Relaxed structures: BaAl2TiO6

The Al and Ti atoms of BaAl2TiO6 were arranged in different patterns on the sites that they share. All patterns used one cell of 20 atoms with 6 of these sites, and the atoms and the lattice relaxed.

BaAl2TiO6 (R-3), R-3 order with 67% unlike pairs, relaxed in HSE06 (VASP):
{"group": "R-3", "cell": {"a": 4.971, "c": 18.755}, "sites": [["Al", "6c", 0, 0, 0.1729], ["Ba", "3a", 0, 0, 0], ["O", "18f", 0.0039, 0.3283, 0.8862], ["Ti", "3b", 0, 0, 0.5]]}

BaAl2TiO6 (R-3), R-3 order with 67% unlike pairs, relaxed in PBEsol (Quantum ESPRESSO):
{"group": "R-3", "cell": {"a": 4.981, "c": 18.737}, "sites": [["Al", "6c", 0, 0, 0.1729], ["Ba", "3a", 0, 0, 0], ["O", "18f", 0.0038, 0.328, 0.8867], ["Ti", "3b", 0, 0, 0.5]]}

BaAl2TiO6 (R-3), R-3 order with 67% unlike pairs, relaxed in r2SCAN (VASP):
{"group": "R-3", "cell": {"a": 4.981, "c": 18.824}, "sites": [["Al", "6c", 0, 0, 0.1728], ["Ba", "3a", 0, 0, 0], ["O", "18f", 0.0048, 0.6611, 0.5527], ["Ti", "3b", 0, 0, 0.5]]}

BaAl2TiO6 (R3), R3 order with 67% unlike pairs, relaxed in HSE06 (VASP):
{"group": "R3", "cell": {"a": 4.97, "c": 37.487}, "sites": [["Al", "3a", 0, 0, 0.0864], ["Al", "3a", 0, 0, 0.2479], ["Al", "3a", 0, 0, 0.4135], ["Al", "3a", 0, 0, 0.9119], ["Ba", "3a", 0, 0, 0.0004], ["Ba", "3a", 0, 0, 0.5006], ["O", "9b", 0.0009, 0.6688, 0.2235], ["O", "9b", 0.0018, 0.3452, 0.6099], ["O", "9b", 0.004, 0.6757, 0.0568], ["O", "9b", 0.009, 0.3385, 0.1097], ["Ti", "3a", 0, 0, 0.5894], ["Ti", "3a", 0, 0, 0.7503]]}

BaAl2TiO6 (R3), R3 order with 67% unlike pairs, relaxed in PBEsol (Quantum ESPRESSO):
{"group": "R3", "cell": {"a": 4.98, "c": 37.429}, "sites": [["Al", "3a", 0, 0, 0.0883], ["Al", "3a", 0, 0, 0.5865], ["Al", "3a", 0, 0, 0.7524], ["Al", "3a", 0, 0, 0.9136], ["Ba", "3a", 0, 0, 0.4993], ["Ba", "3a", 0, 0, 0.9995], ["O", "9b", 0.0023, 0.668, 0.4435], ["O", "9b", 0.0038, 0.3279, 0.5567], ["O", "9b", 0.0092, 0.6705, 0.6101], ["O", "9b", 0.0125, 0.335, 0.7232], ["Ti", "3a", 0, 0, 0.2496], ["Ti", "3a", 0, 0, 0.4102]]}

BaAl2TiO6 (R3), R3 order with 67% unlike pairs, relaxed in r2SCAN (VASP):
{"group": "R3", "cell": {"a": 4.979, "c": 37.601}, "sites": [["Al", "3a", 0, 0, 0.0881], ["Al", "3a", 0, 0, 0.5864], ["Al", "3a", 0, 0, 0.7522], ["Al", "3a", 0, 0, 0.9136], ["Ba", "3a", 0, 0, 0.4993], ["Ba", "3a", 0, 0, 0.9996], ["O", "9b", 0.0004, 0.6691, 0.7765], ["O", "9b", 0.005, 0.3438, 0.2236], ["O", "9b", 0.0104, 0.6722, 0.6098], ["O", "9b", 0.0137, 0.3349, 0.7235], ["Ti", "3a", 0, 0, 0.2497], ["Ti", "3a", 0, 0, 0.4106]]}

BaAl2TiO6 (R3), R3 order with 33% unlike pairs, relaxed in HSE06 (VASP):
{"group": "R3", "cell": {"a": 4.982, "c": 38.417}, "sites": [["Al", "3a", 0, 0, 0.0884], ["Al", "3a", 0, 0, 0.4121], ["Al", "3a", 0, 0, 0.7503], ["Al", "3a", 0, 0, 0.9149], ["Ba", "3a", 0, 0, 0.0095], ["Ba", "3a", 0, 0, 0.4912], ["O", "9b", 0.0025, 0.3384, 0.1094], ["O", "9b", 0.004, 0.3255, 0.9422], ["O", "9b", 0.005, 0.6693, 0.7243], ["O", "9b", 0.0065, 0.6712, 0.5572], ["Ti", "3a", 0, 0, 0.2446], ["Ti", "3a", 0, 0, 0.5896]]}

BaAl2TiO6 (R3), R3 order with 33% unlike pairs, relaxed in PBEsol (Quantum ESPRESSO):
{"group": "R3", "cell": {"a": 4.989, "c": 38.239}, "sites": [["Al", "3a", 0, 0, 0.0884], ["Al", "3a", 0, 0, 0.4122], ["Al", "3a", 0, 0, 0.7503], ["Al", "3a", 0, 0, 0.9148], ["Ba", "3a", 0, 0, 0.0087], ["Ba", "3a", 0, 0, 0.492], ["O", "9b", 0.0023, 0.3387, 0.1097], ["O", "9b", 0.0049, 0.3259, 0.9425], ["O", "9b", 0.0052, 0.6697, 0.7241], ["O", "9b", 0.0068, 0.6721, 0.5568], ["Ti", "3a", 0, 0, 0.2442], ["Ti", "3a", 0, 0, 0.5899]]}

BaAl2TiO6 (R3), R3 order with 33% unlike pairs, relaxed in r2SCAN (VASP):
{"group": "R3", "cell": {"a": 4.988, "c": 38.398}, "sites": [["Al", "3a", 0, 0, 0.0884], ["Al", "3a", 0, 0, 0.4122], ["Al", "3a", 0, 0, 0.7503], ["Al", "3a", 0, 0, 0.9148], ["Ba", "3a", 0, 0, 0.0091], ["Ba", "3a", 0, 0, 0.4917], ["O", "9b", 0.0023, 0.3382, 0.1094], ["O", "9b", 0.0048, 0.6693, 0.7244], ["O", "9b", 0.0052, 0.3246, 0.9423], ["O", "9b", 0.0087, 0.6723, 0.557], ["Ti", "3a", 0, 0, 0.2445], ["Ti", "3a", 0, 0, 0.5897]]}

BaAl2TiO6 (R-3), R-3 order with 33% unlike pairs, relaxed in HSE06 (VASP):
{"group": "R-3", "cell": {"a": 4.98, "c": 38.342}, "sites": [["Al", "3a", 0, 0, 0], ["Al", "3b", 0, 0, 0.5], ["Al", "6c", 0, 0, 0.3382], ["Ba", "6c", 0, 0, 0.259], ["O", "18f", 0.0024, 0.6641, 0.3593], ["O", "18f", 0.0034, 0.3432, 0.1408], ["Ti", "6c", 0, 0, 0.16]]}

BaAl2TiO6 (R-3), R-3 order with 33% unlike pairs, relaxed in PBEsol (Quantum ESPRESSO):
{"group": "R-3", "cell": {"a": 4.988, "c": 38.155}, "sites": [["Al", "3a", 0, 0, 0], ["Al", "3b", 0, 0, 0.5], ["Al", "6c", 0, 0, 0.3381], ["Ba", "6c", 0, 0, 0.2582], ["O", "18f", 0.0022, 0.6636, 0.3596], ["O", "18f", 0.0028, 0.3436, 0.1404], ["Ti", "6c", 0, 0, 0.1597]]}

BaAl2TiO6 (R-3), R-3 order with 33% unlike pairs, relaxed in r2SCAN (VASP):
{"group": "R-3", "cell": {"a": 4.987, "c": 38.306}, "sites": [["Al", "3a", 0, 0, 0], ["Al", "3b", 0, 0, 0.5], ["Al", "6c", 0, 0, 0.1619], ["Ba", "6c", 0, 0, 0.2415], ["O", "18f", 0.0022, 0.3382, 0.8592], ["O", "18f", 0.0044, 0.659, 0.6406], ["Ti", "6c", 0, 0, 0.3402]]}
